Relaxed structures: Y2O3

In Y2O3, one O atom in 18 (6-fold site) was replaced by N, F or P. All runs used one cell of 30 atoms, in which the atoms and the lattice relaxed.

N substituting for O (6-fold site) in Y2O3 (P-3m1), 1 in 18, spin-polarized, relaxed in r2SCAN:
{"group": "P-31m", "cell": {"a": 6.347, "c": 11.7}, "sites": [["N", "1a", 0, 0, 0], ["O", "1b", 0, 0, 0.5], ["O", "2c", "1/3", "2/3", 0], ["O", "2d", "1/3", "2/3", 0.5], ["O", "6k", 0, 0.3299, 0.8227], ["O", "6k", 0, 0.3348, 0.3239], ["Y", "6k", 0, 0.3327, 0.6242], ["Y", "6k", 0, 0.3379, 0.1249]]}

N substituting for O (6-fold site) in Y2O3 (P-3m1), 1 in 18, spin-polarized, relaxed in PBEsol:
{"group": "P-31m", "cell": {"a": 6.311, "c": 11.578}, "sites": [["N", "1a", 0, 0, 0], ["O", "1b", 0, 0, 0.5], ["O", "2c", "1/3", "2/3", 0], ["O", "2d", "1/3", "2/3", 0.5], ["O", "6k", 0, 0.3304, 0.8227], ["O", "6k", 0, 0.3346, 0.3238], ["Y", "6k", 0, 0.3328, 0.6241], ["Y", "6k", 0, 0.337, 0.1243]]}

N substituting for O (6-fold site) in Y2O3 (P-3m1), 1 in 18, spin-polarized, relaxed in r2SCAN+D3(BJ):
{"group": "P-31m", "cell": {"a": 6.333, "c": 11.637}, "sites": [["N", "1a", 0, 0, 0], ["O", "1b", 0, 0, 0.5], ["O", "2c", "1/3", "2/3", 0], ["O", "2d", "1/3", "2/3", 0.5], ["O", "6k", 0, 0.3299, 0.1773], ["O", "6k", 0, 0.3348, 0.6759], ["Y", "6k", 0, 0.3327, 0.376], ["Y", "6k", 0, 0.3378, 0.8754]]}

F substituting for O (6-fold site) in Y2O3 (P-3m1), 1 in 18, relaxed in r2SCAN:
{"group": "P-31m", "cell": {"a": 6.395, "c": 11.537}, "sites": [["F", "1a", 0, 0, 0], ["O", "1b", 0, 0, 0.5], ["O", "2c", "1/3", "2/3", 0], ["O", "2d", "1/3", "2/3", 0.5], ["O", "6k", 0, 0.3177, 0.8287], ["O", "6k", 0, 0.3354, 0.3246], ["Y", "6k", 0, 0.3325, 0.625], ["Y", "6k", 0, 0.3489, 0.1278]]}

F substituting for O (6-fold site) in Y2O3 (P-3m1), 1 in 18, relaxed in PBEsol:
{"group": "P-31m", "cell": {"a": 6.362, "c": 11.415}, "sites": [["F", "1a", 0, 0, 0], ["O", "1b", 0, 0, 0.5], ["O", "2c", "1/3", "2/3", 0], ["O", "2d", "1/3", "2/3", 0.5], ["O", "6k", 0, 0.3177, 0.8285], ["O", "6k", 0, 0.3352, 0.3248], ["Y", "6k", 0, 0.3326, 0.6248], ["Y", "6k", 0, 0.3492, 0.1277]]}

F substituting for O (6-fold site) in Y2O3 (P-3m1), 1 in 18, relaxed in r2SCAN+D3(BJ):
{"group": "P-31m", "cell": {"a": 6.383, "c": 11.459}, "sites": [["F", "1a", 0, 0, 0], ["O", "1b", 0, 0, 0.5], ["O", "2c", "1/3", "2/3", 0], ["O", "2d", "1/3", "2/3", 0.5], ["O", "6k", 0, 0.3176, 0.1708], ["O", "6k", 0, 0.3354, 0.6752], ["Y", "6k", 0, 0.3325, 0.3752], ["Y", "6k", 0, 0.3489, 0.8727]]}

P substituting for O (6-fold site) in Y2O3 (P-3m1), 1 in 18, spin-polarized, relaxed in r2SCAN:
{"group": "P-31m", "cell": {"a": 6.401, "c": 11.922}, "sites": [["O", "1b", 0, 0, 0.5], ["O", "2c", "1/3", "2/3", 0], ["O", "2d", "1/3", "2/3", 0.5], ["O", "6k", 0, 0.3244, 0.8143], ["O", "6k", 0, 0.3379, 0.329], ["P", "1a", 0, 0, 0], ["Y", "6k", 0, 0.3314, 0.6209], ["Y", "6k", 0, 0.35, 0.134]]}

P substituting for O (6-fold site) in Y2O3 (P-3m1), 1 in 18, spin-polarized, relaxed in PBEsol:
{"group": "P-31m", "cell": {"a": 6.363, "c": 11.806}, "sites": [["O", "1b", 0, 0, 0.5], ["O", "2c", "1/3", "2/3", 0], ["O", "2d", "1/3", "2/3", 0.5], ["O", "6k", 0, 0.3244, 0.8144], ["O", "6k", 0, 0.3377, 0.329], ["P", "1a", 0, 0, 0], ["Y", "6k", 0, 0.3314, 0.6206], ["Y", "6k", 0, 0.3494, 0.1338]]}

P substituting for O (6-fold site) in Y2O3 (P-3m1), 1 in 18, spin-polarized, relaxed in r2SCAN+D3(BJ):
{"group": "P-31m", "cell": {"a": 6.385, "c": 11.863}, "sites": [["O", "1b", 0, 0, 0.5], ["O", "2c", "1/3", "2/3", 0], ["O", "2d", "1/3", "2/3", 0.5], ["O", "6k", 0, 0.3241, 0.1857], ["O", "6k", 0, 0.3379, 0.6708], ["P", "1a", 0, 0, 0], ["Y", "6k", 0, 0.3313, 0.3795], ["Y", "6k", 0, 0.3502, 0.8661]]}
